Relaxed structures: BiAlO3

Biaxial strain was applied to BiAlO3 in the (10-10) plane. Positive strain is tensile. The atoms and the rest of the lattice relaxed, so that the only stress is the imposed one.

BiAlO3 (R3c), -1% biaxial strain in the (10-10) plane, relaxed in HSE06 (VASP):
{"group": "Cc", "cell": {"a": 9.355, "b": 5.311, "c": 5.368, "beta": 124.82}, "sites": [["Al", "4a", 0.4729, 0.2496, 0.1652], ["Bi", "4a", 0.2489, 0.2503, 0.4899], ["O", "4a", 0.2143, 0.2873, 0.878], ["O", "4a", 0.4371, 0.0134, 0.3814], ["O", "4a", 0.4731, 0.4707, 0.8746]]}

BiAlO3 (R3c), +1% biaxial strain in the (10-10) plane, relaxed in HSE06 (VASP):
{"group": "Cc", "cell": {"a": 9.241, "b": 5.418, "c": 5.484, "beta": 124.93}, "sites": [["Al", "4a", 0.4705, 0.2505, 0.1654], ["Bi", "4a", 0.2483, 0.2495, 0.5016], ["O", "4a", 0.2147, 0.2828, 0.8742], ["O", "4a", 0.4394, 0.0054, 0.3714], ["O", "4a", 0.4735, 0.4759, 0.8767]]}

BiAlO3 (R3c), +1% biaxial strain in the (10-10) plane, relaxed in PBEsol (VASP):
{"group": "Cc", "cell": {"a": 9.231, "b": 5.416, "c": 5.437, "beta": 124.89}, "sites": [["Al", "4a", 0.4704, 0.2502, 0.1636], ["Bi", "4a", 0.2438, 0.2502, 0.4845], ["O", "4a", 0.2158, 0.2959, 0.8803], ["O", "4a", 0.4349, 0.0122, 0.3776], ["O", "4a", 0.4816, 0.471, 0.8831]]}

BiAlO3 (R3c), +1% biaxial strain in the (10-10) plane, relaxed in r2SCAN (VASP):
{"group": "Cc", "cell": {"a": 9.246, "b": 5.423, "c": 5.47, "beta": 124.91}, "sites": [["Al", "4a", 0.4704, 0.2504, 0.1643], ["Bi", "4a", 0.2459, 0.2496, 0.4934], ["O", "4a", 0.2151, 0.2874, 0.8772], ["O", "4a", 0.4382, 0.008, 0.3743], ["O", "4a", 0.4768, 0.4748, 0.88]]}

BiAlO3 (R3c), +2% biaxial strain in the (10-10) plane, relaxed in HSE06 (VASP):
{"group": "Cc", "cell": {"a": 9.198, "b": 5.472, "c": 5.552, "beta": 125.15}, "sites": [["Al", "4a", 0.4694, 0.2512, 0.1665], ["Bi", "4a", 0.2477, 0.2488, 0.5069], ["O", "4a", 0.2148, 0.2787, 0.8723], ["O", "4a", 0.4417, 0.0022, 0.3672], ["O", "4a", 0.4728, 0.4782, 0.8763]]}

BiAlO3 (R3c), +2% biaxial strain in the (10-10) plane, relaxed in PBEsol (VASP):
{"group": "Cc", "cell": {"a": 9.18, "b": 5.47, "c": 5.485, "beta": 124.81}, "sites": [["Al", "4a", 0.4696, 0.2506, 0.164], ["Bi", "4a", 0.2445, 0.2502, 0.4902], ["O", "4a", 0.2156, 0.2951, 0.8784], ["O", "4a", 0.435, 0.0095, 0.3733], ["O", "4a", 0.4817, 0.4727, 0.8834]]}

BiAlO3 (R3c), +2% biaxial strain in the (10-10) plane, relaxed in r2SCAN (VASP):
{"group": "Cc", "cell": {"a": 9.2, "b": 5.477, "c": 5.531, "beta": 125.02}, "sites": [["Al", "4a", 0.4694, 0.251, 0.1652], ["Bi", "4a", 0.2458, 0.2491, 0.4991], ["O", "4a", 0.2151, 0.2846, 0.8751], ["O", "4a", 0.4396, 0.0048, 0.3697], ["O", "4a", 0.4765, 0.4769, 0.88]]}

BiAlO3 (R3c), +2% biaxial strain in the (10-10) plane, other dimensions held, relaxed in HSE06 (VASP):
{"group": "Cc", "cell": {"a": 9.291, "b": 5.472, "c": 5.496, "beta": 124.3}, "sites": [["Al", "4a", 0.4711, 0.2501, 0.1663], ["Bi", "4a", 0.2536, 0.251, 0.5099], ["O", "4a", 0.2131, 0.2765, 0.872], ["O", "4a", 0.4411, 0.0023, 0.3692], ["O", "4a", 0.4675, 0.4785, 0.8719]]}

BiAlO3 (R3c), +2% biaxial strain in the (10-10) plane, other dimensions held, relaxed in PBEsol (VASP):
{"group": "Cc", "cell": {"a": 9.288, "b": 5.47, "c": 5.466, "beta": 124.5}, "sites": [["Al", "4a", 0.4707, 0.2502, 0.1644], ["Bi", "4a", 0.2475, 0.2509, 0.4923], ["O", "4a", 0.2149, 0.2944, 0.8783], ["O", "4a", 0.4343, 0.0113, 0.3751], ["O", "4a", 0.479, 0.4706, 0.8791]]}

BiAlO3 (R3c), +2% biaxial strain in the (10-10) plane, other dimensions held, relaxed in r2SCAN (VASP):
{"group": "Cc", "cell": {"a": 9.3, "b": 5.477, "c": 5.49, "beta": 124.38}, "sites": [["Al", "4a", 0.4709, 0.2502, 0.1652], ["Bi", "4a", 0.2507, 0.2508, 0.5019], ["O", "4a", 0.2138, 0.2826, 0.8749], ["O", "4a", 0.4391, 0.0058, 0.3719], ["O", "4a", 0.4719, 0.4761, 0.8752]]}
